Relaxed structures: GaAl2P3

Films of GaAl2P3 with (100) faces were cut to different thicknesses. Each has the bulk's composition, and bare surfaces. Indices refer to the conventional cell of the ordered crystal (I-4m2). On the cubic axes of the simpler crystal in which Al and Ga aren't told apart, (100) is of the type {110}. The in-plane lattice was held at the bulk's, and all atoms relaxed.

The (100) surface of GaAl2P3 (I-4m2), 3.9 Å film, relaxed in PBEsol (VASP):
12
Lattice="3.8641 0 0 0 16.3561 0 0 0 14.9321" pbc="T T F"
P 0 4.035 5.679
P 0 14.444 6.462
Al 1.932 3.079 6.554
P 0 9.464 6.946
Ga 0 0.203 7.32
Al 0 5.575 7.374
Ga 1.932 8.381 7.612
Al 1.932 13.753 7.558
P 1.932 1.286 7.986
Al 0 11.257 8.378
P 1.932 6.266 8.47
P 1.932 12.213 9.253

The (100) surface of GaAl2P3 (I-4m2), 5.8 Å film, relaxed in PBEsol (VASP):
18
Lattice="3.8641 0 0 0 16.3561 0 0 0 16.8641" pbc="T T F"
P 0 4.083 6.31
P 0 9.552 6.314
P 0 15.01 6.292
Al 1.932 13.847 6.848
Al 1.932 2.923 6.865
Ga 1.932 8.391 6.88
P 1.932 1.156 8.432
Al 0 5.206 8.432
P 1.932 6.615 8.432
Al 0 10.685 8.432
P 1.932 12.093 8.432
Ga 0 16.107 8.432
Al 1.932 2.923 9.999
Ga 1.932 8.391 9.984
Al 1.932 13.847 10.016
P 0 4.083 10.555
P 0 9.552 10.55
P 0 15.01 10.573

The (100) surface of GaAl2P3 (I-4m2), 7.7 Å film, relaxed in PBEsol (VASP):
24
Lattice="3.8641 0 0 0 16.3561 0 0 0 18.7962" pbc="T T F"
P 0 4.075 6.275
P 0 9.556 6.296
P 0 15.014 6.303
Al 1.932 2.986 6.967
Ga 1.932 8.449 6.965
Al 1.932 13.912 6.982
Al 0 5.304 8.285
Al 0 10.767 8.323
Ga 0 16.211 8.338
P 1.932 1.223 8.491
P 1.932 6.676 8.462
P 1.932 12.142 8.501
P 0 3.964 10.296
P 0 9.401 10.305
P 0 14.854 10.335
Al 1.932 2.589 10.473
Ga 1.932 8.033 10.459
Al 1.932 13.482 10.512
Ga 0 0.271 11.831
Al 0 5.734 11.814
Al 0 11.164 11.83
P 1.932 1.378 12.5
P 1.932 6.836 12.493
P 1.932 12.253 12.521
